Trigonal Sr2CuGa from first principles

The starting structure is a calculated one from the Alexandria database (agm003623857).

We optimised the atoms and lattice with plane-wave r2SCAN in our DFT code, keeping the symmetry. We then ran the hybrid HSE06 (our DFT code) on the result. For comparison we relaxed it with PBEsol (our DFT code) and the machine-learned potential PET-MAD-S 1.6.

Computing times, on virtual CPUs of a shared AMD EPYC server
Method | k-points | One run
r2SCAN (our DFT code) | 10×10×10 | 94 s on 1 CPU
r2SCAN (VASP) | 10×10×10 | not given
PBEsol (our DFT code) | 10×10×10 | 54 s on 1 CPU
r2SCAN (our DFT code, second run) | 10×10×10 | 58 s on 1 CPU
HSE06 (our DFT code) | 10×10×10 | 57 s on 12 CPUs
HISS (our DFT code) | 10×10×10 | 70 s on 12 CPUs
PET-MAD-S 1.6 | n/a | under 1 s on 1 CPU
One run is the wall time to compute the 4-atom cell from scratch, at fixed geometry with those k-points, plus any analysis of its bands, orbitals and charges, which differs between methods.

The Fermi velocity is from interpolated bands, which at times puts it 10 to 20% too low. HSE06 tends to make a metal's bands too wide and its moments too large, so a GGA is often nearer to measurement. The density of states is a broadened average over interpolated bands, and can be 20% or more from the value at the Fermi level itself.

data_Sr2CuGa
_symmetry_space_group_name_H-M 'R3m'
_symmetry_Int_Tables_number 160
_cell_length_a 4.376
_cell_length_b 4.376
_cell_length_c 24.311
_cell_angle_alpha 90
_cell_angle_beta 90
_cell_angle_gamma 120
loop_
_atom_site_label
_atom_site_fract_x
_atom_site_fract_y
_atom_site_fract_z
Cu1 0 0 0.4182
Ga1 0 0 0.7516
Sr1 0 0 0.0012
Sr2 0 0 0.1689

At 0 K, PBEsol finds no imaginary vibration at the zone centre.

Property | r2SCAN | HSE06 | PBEsol | PET-MAD-S 1.6
Formation energy (eV/atom) | −0.281 | n/a | −0.244 | −0.295
Volume per atom (Å³) | 33.60 | n/a | 32.01 | 33.35
Bulk modulus (GPa) | n/a | n/a | n/a | 28
Density of states at E_F (states/eV per atom) | 0.75 | 0.64 | 0.83 | n/a
Highest phonon at Γ (cm⁻¹) | n/a | n/a | 183 | 173
Mean Fermi velocity (10⁵ m/s) | 3.4 | 4.0 | 2.9 | n/a

It has no band gap in r2SCAN. It has none in HSE06 or HISS either.